Ti4PdS8 (I-4m2)

The starting structure is a calculated one from the Alexandria database (agm003671180).

Method
The geometry is from r2SCAN (our DFT code, 500 eV cutoff) under symmetry constraints. Single-point runs followed with the hybrid HSE06 (VASP). Values from PBEsol (our DFT code) and the machine-learned potential MACE-MPA-0 follow a separate relaxation.

Computing times, on virtual CPUs of a shared AMD EPYC server
Method | k-points | One run
r2SCAN (our DFT code) | 5×5×5 | 63 s on 1 CPU
r2SCAN (VASP) | 5×5×5 | not given
PBEsol (our DFT code) | 5×5×5 | 40 s on 1 CPU
r2SCAN+SOC (our DFT code) | 5×5×5 | 1.8 min on 2 CPUs
TM (VASP) | 5×5×5 | not given
HSE06 (VASP) | 2×2×2 | not given
MACE-MPA-0 | n/a | under 1 s on 1 CPU
One run is the wall time to compute the 13-atom cell from scratch, at fixed geometry with those k-points, plus any analysis of its bands, orbitals and charges, which differs between methods. Semilocal runs correct the energies, forces and stresses of HSE06 (VASP) for a coarse k-mesh, and a single run's time leaves them out.

To within 0.02 Å, the relaxed crystal has the higher symmetry F-43m. In a test of crystals so near a higher symmetry, about one in twenty had stopped over 1 meV per atom short of its minimum. The formation energy's elemental references include the S8 molecule. The HSE06 k-mesh is coarse, which can put its gap about 0.1 eV off.

Structure
{"space_group": "I-4m2 (No. 119)", "abc_angstrom": [7.085, 7.085, 10.01], "angles": [90, 90, 90], "sites": [["S", "8i", 0.2668, 0, 0.1331], ["S", "8i", 0, 0.2396, 0.3801], ["Ti", "8i", 0.2456, 0, 0.377], ["Pd", "2a", 0, 0, 0]]}

Ti has 6 S at 2.43 to 2.45 Å; Pd has 4 S at 2.31 Å.

Properties
Property | Method and value
Band gap (eV) | r2SCAN gives 0.00, HSE06 gives 0.18, PBEsol gives 0.00
Formation energy (eV/atom) | r2SCAN gives −1.402, PBEsol gives −1.257, MACE-MPA-0 gives −1.179
Volume per atom (Å³) | r2SCAN gives 19.32, PBEsol gives 18.60, MACE-MPA-0 gives 19.65
Bulk modulus (GPa) | PBEsol gives 78
Shear modulus (GPa) | PBEsol gives 22
Debye temperature from elasticity (K) | PBEsol gives 304

It has no band gap in r2SCAN. The hybrid HSE03 in our DFT code has no result, as its electronic state failed the program's own checks. The hybrid HSE06 in our DFT code has no result, as its electronic state failed the program's own checks.

Stability
At 0 K, PBEsol finds no imaginary vibration at the zone centre, though MACE-MPA-0 finds it unstable against strain.